Crystal record: In5AlSb6 (Cm)

This crystal was modelled from Ga5AlSb6 (Cm; itself made from GaSb by substitution) by replacing Ga by In.

How was it computed?
Structure relaxed by PBEsol in the program VASP. Also run on that structure: rSCAN (VASP). Relaxed separately: the machine-learned potential SevenNet-0.

Computing times, on virtual CPUs of a shared server
Method | k-points | One run
PBEsol (VASP) | 8×8×8 | 5.3 min on 16 CPUs
rSCAN (VASP) | 8×8×8 | 12 min on 16 CPUs
SevenNet-0 | n/a | under 1 s on 1 CPU
One run is the wall time to compute the 12-atom cell from scratch, at fixed geometry with those k-points, plus any analysis of its bands, orbitals and charges, which differs between methods.

Where are the atoms?
data_In5AlSb6
_symmetry_space_group_name_H-M 'Cm'
_symmetry_Int_Tables_number 8
_cell_length_a 15.142
_cell_length_b 4.568
_cell_length_c 12.916
_cell_angle_alpha 90
_cell_angle_beta 115.24
_cell_angle_gamma 90
loop_
_atom_site_label
_atom_site_fract_x
_atom_site_fract_y
_atom_site_fract_z
Al1 0.3326 0 0.1669
In1 0.9995 0 0.0038
In2 0.6673 0 0.3295
In3 0.9986 0 0.4952
In4 0.3341 0 0.6665
In5 0.668 0 0.8379
Sb1 0.4925 0 0.1272
Sb2 0.1681 0 0.4564
Sb3 0.5017 0 0.6249
Sb4 0.8341 0 0.7928
Sb5 0.1712 0 0.9683
Sb6 0.8325 0 0.2806

Al has 4 Sb at 2.68 to 2.72 Å; In has 4 Sb at 2.81 to 2.84 Å.

What is known of its stability?
At 0 K, SevenNet-0 finds no imaginary vibration in a supercell of 48 atoms.

What does the calculation predict?
Band gap (eV): PBEsol gives 0.00, rSCAN gives 0.36
Formation energy (eV/atom): PBEsol gives −0.079, SevenNet-0 gives −0.124
Volume per atom (Å³): PBEsol gives 33.67, SevenNet-0 gives 35.44
Bulk modulus (GPa): SevenNet-0 gives 39

It has no band gap in PBEsol.